Orthorhombic MoTlO4 from first principles

MoTlO4 was built from MoInO4 (Cmmm) by replacing In by Tl.

How was it computed?
Structure relaxed by r2SCAN in the program VASP. Also run on that structure: PBEsol+SOC (VASP). Relaxed separately: PBEsol (VASP).

Computing times, on virtual CPUs of a shared Intel Xeon server
Method | k-points | One run
r2SCAN (VASP) | 8×8×12 | not given
PBEsol (VASP) | 8×8×12 | not given
PBEsol+SOC (VASP) | 8×8×12 | not given
MS2 (VASP) | 8×8×12 | not given
HSE06 (VASP) | 8×8×12 | not given
HSEsol (VASP) | 4×4×6 | not given
RPA@r2SCAN (VASP) | n/a | not given
PBEsol+DMFT (w2dynamics) | 12×8×8 | 21 min on 8 CPUs
One run is the wall time to compute the 6-atom cell from scratch, at fixed geometry with those k-points, plus any analysis of its bands, orbitals and charges, which differs between methods. HSE06 (VASP) takes its exact exchange from every second k-point along each axis. The RPA's time for a cell covers about twenty starts of its program, on the primitive cell and several k-meshes, which count as one run. DMFT's k-points and times are for primitive cells, which can have fewer atoms, and one run covers its bands and all the iterations of its loop.

r2SCAN tends to overstate a metal's moments. r2SCAN often misses the gap of magnetic compounds like this one. The density of states is a broadened average over interpolated bands, and can be 20% or more from the value at the Fermi level itself. Bulk MoTlO4 was computed with parallel spins. At its relaxed geometry under PBEsol, the lower of two antiparallel starts ends within 15 meV per magnetic atom, so the true order is left open. That test may not hold for r2SCAN, which finds much larger moments.

Where are the atoms?
The crystal is orthorhombic (Cmmm). Its primitive cell in extended XYZ format, in Å:
6
Lattice="3.4343 -3.4611 0 3.4343 3.4611 0 0 0 3.2494" pbc="T T T"
O 1.556 0 1.625
O 5.313 0 1.625
O 3.434 -1.229 0
O 3.434 1.229 0
Mo 3.434 0 1.625
Tl 0 0 0

What is known of its stability?
At 0 K, the machine-learned potential MACE-MPA-0 finds it unstable, with imaginary vibration in a supercell of 48 atoms (down to 104i cm⁻¹). The RPA's numerical error is about 5 meV per atom in a crystal with a clear gap and 15 in one without (40 in a magnetic metal), or at times three times that, so it doesn't resolve smaller differences. In RPA@r2SCAN (VASP), at the r2SCAN geometry, this crystal's formation energy from the elements is −1.369 eV/atom.

What does the calculation predict?
Property | r2SCAN | PBEsol | PBEsol+SOC
Formation energy (eV/atom) | −1.522 | −1.413 | n/a
Spin moment per atom (μB) | 0.17 | 0.14 | 0.15
Volume per atom (Å³) | 12.87 | 12.95 | n/a
Bulk modulus (GPa) | 175 | 135 | n/a
Density of states at E_F (states/eV per atom) | 0.06 | 0.23 | 0.17
Shear modulus (GPa) | 60 | 51 | n/a

It has no band gap in r2SCAN, and the states at the Fermi level are mainly Mo d and O p. Dynamical mean-field theory (PBEsol+DMFT in w2dynamics; U = 3.7 eV and J = 0.53 eV on Mo d; a static U of 8 eV on O p) describes the paramagnet at 600 K. Such results depend on U and J, and a gap is typically 0.6 eV off. The paramagnet is an insulator, whose states are 72% Mo d just below the gap and 68% just above. It has a gap of about 0.4 eV and unscreened d moments of up to 0.9 μB.